Relaxed structures from a DFT study of P on Ti's site in Pb2ZrTiO6 (R3m)

They can include metastable forms and reference structures, such as a clean host or a free molecule. Learned potentials proposed many of the starting structures, and made any amorphous part.

A periodic cell (O36PPb12Ti5Zr6, net moment 1 μB), relaxed in HSE06:
60
Lattice="5.7339 -6.621 -4.7477 -2.867 8.2762 -4.7477 5.7339 6.621 4.7477" pbc="T T T"
Pb 2.852 1.682 -9.248
O 4.446 2.302 -7.692
P 2.874 1.66 -5.746
O 1.407 5.645 -5.373
O 7.097 5.688 -5.362
O 5.754 -1.633 -5.316
O 4.283 5.806 -5.316
O 4.1 0.86 -5.193
O 1.571 0.999 -5.18
O 2.951 3.115 -5.168
Pb 5.814 3.345 -4.809
Pb -0.002 3.352 -4.752
Zr 5.784 -0.002 -3.851
Zr 8.641 4.942 -3.919
Zr 2.873 5.003 -3.861
O 4.31 -0.99 -2.897
O 7.31 -0.805 -2.897
O 5.639 1.759 -2.879
O 1.38 4.042 -2.894
O 7.112 4.011 -2.943
O 4.445 4.229 -2.883
O 8.336 6.598 -2.942
O 2.727 6.721 -2.896
O 4.204 8.997 -2.875
O 1.558 9.104 -2.934
O 7.255 9.345 -2.94
Pb 5.498 -3.363 -2.543
Pb 5.88 6.489 -2.517
Pb 0.055 6.876 -2.511
Pb 2.834 1.653 -2.391
Pb 8.742 1.693 -2.435
Ti 5.752 3.308 -1.555
Ti 8.555 -1.674 -1.477
Ti 2.842 -1.649 -1.528
Ti 0.019 3.381 -1.496
Ti 2.932 8.279 -1.512
O 3.028 -0.024 -0.614
O 8.631 -0.013 -0.578
O 1.423 2.499 -0.572
O 7.132 2.487 -0.617
O 4.319 2.585 -0.606
O 9.993 2.602 -0.606
O 5.885 5.033 -0.627
O 1.338 7.543 -0.618
O 2.879 9.911 -0.621
O 4.314 12.426 -0.588
O 4.26 7.423 -0.546
Pb 5.687 0.019 -0.055
Pb 8.627 4.896 -0.052
Pb 2.877 4.987 -0.038
Zr 8.516 1.637 0.841
Zr 2.893 1.731 0.846
Zr 5.734 6.605 0.912
O 8.545 3.435 1.813
O 2.859 3.46 1.838
O 4.411 10.71 1.846
O 4.276 5.692 1.865
O 7.312 5.806 1.883
O 5.669 8.364 1.868
Pb 5.661 3.346 2.303

A periodic cell (O36PPb12Ti5Zr6, net moment 1 μB), relaxed in DD-RSH-CAM:
60
Lattice="5.7339 -6.621 -4.7477 -2.867 8.2762 -4.7477 5.7339 6.621 4.7477" pbc="T T T"
Pb 2.853 1.677 -9.239
O 4.444 2.328 -7.732
P 2.88 1.644 -5.701
O 1.425 5.66 -5.374
O 7.119 5.706 -5.382
O 5.723 -1.671 -5.297
O 4.318 5.768 -5.3
O 1.603 0.94 -5.18
O 4.123 0.889 -5.175
O 2.899 3.091 -5.151
Pb 5.8 3.352 -4.778
Pb 0.008 3.328 -4.732
Zr 8.661 4.915 -3.933
Zr 2.875 5.004 -3.856
Zr 5.795 -0.012 -3.843
O 7.054 4.097 -2.953
O 8.387 6.578 -2.977
O 7.223 9.299 -2.969
O 4.302 -0.981 -2.895
O 7.295 -0.859 -2.907
O 5.709 1.757 -2.885
O 1.363 4.051 -2.892
O 4.405 4.155 -2.89
O 2.777 6.716 -2.895
O 1.505 9.024 -2.948
O 4.159 9.039 -2.884
Pb 5.432 -3.38 -2.547
Pb 5.975 6.419 -2.526
Pb 0.057 6.968 -2.531
Pb 8.829 1.632 -2.432
Pb 2.826 1.673 -2.372
Ti 5.769 3.273 -1.558
Ti 8.558 -1.701 -1.485
Ti 2.848 -1.645 -1.543
Ti 0.029 3.394 -1.505
Ti 2.941 8.255 -1.513
O 2.997 -0.051 -0.628
O 8.596 -0.023 -0.592
O 1.456 2.513 -0.6
O 4.345 2.518 -0.617
O 7.159 2.525 -0.622
O 10.02 2.56 -0.628
O 5.847 5.016 -0.637
O 1.364 7.485 -0.626
O 2.838 9.901 -0.639
O 4.332 12.366 -0.616
O 4.255 7.443 -0.54
Pb 5.672 0.005 -0.041
Pb 8.666 4.847 -0.05
Pb 2.897 5.029 -0.015
Zr 8.505 1.605 0.82
Zr 2.898 1.76 0.839
Zr 5.756 6.57 0.898
O 8.625 3.414 1.792
O 2.913 3.462 1.839
O 5.716 8.334 1.845
O 4.399 10.651 1.835
O 4.26 5.739 1.852
O 7.3 5.735 1.878
Pb 5.699 3.316 2.332
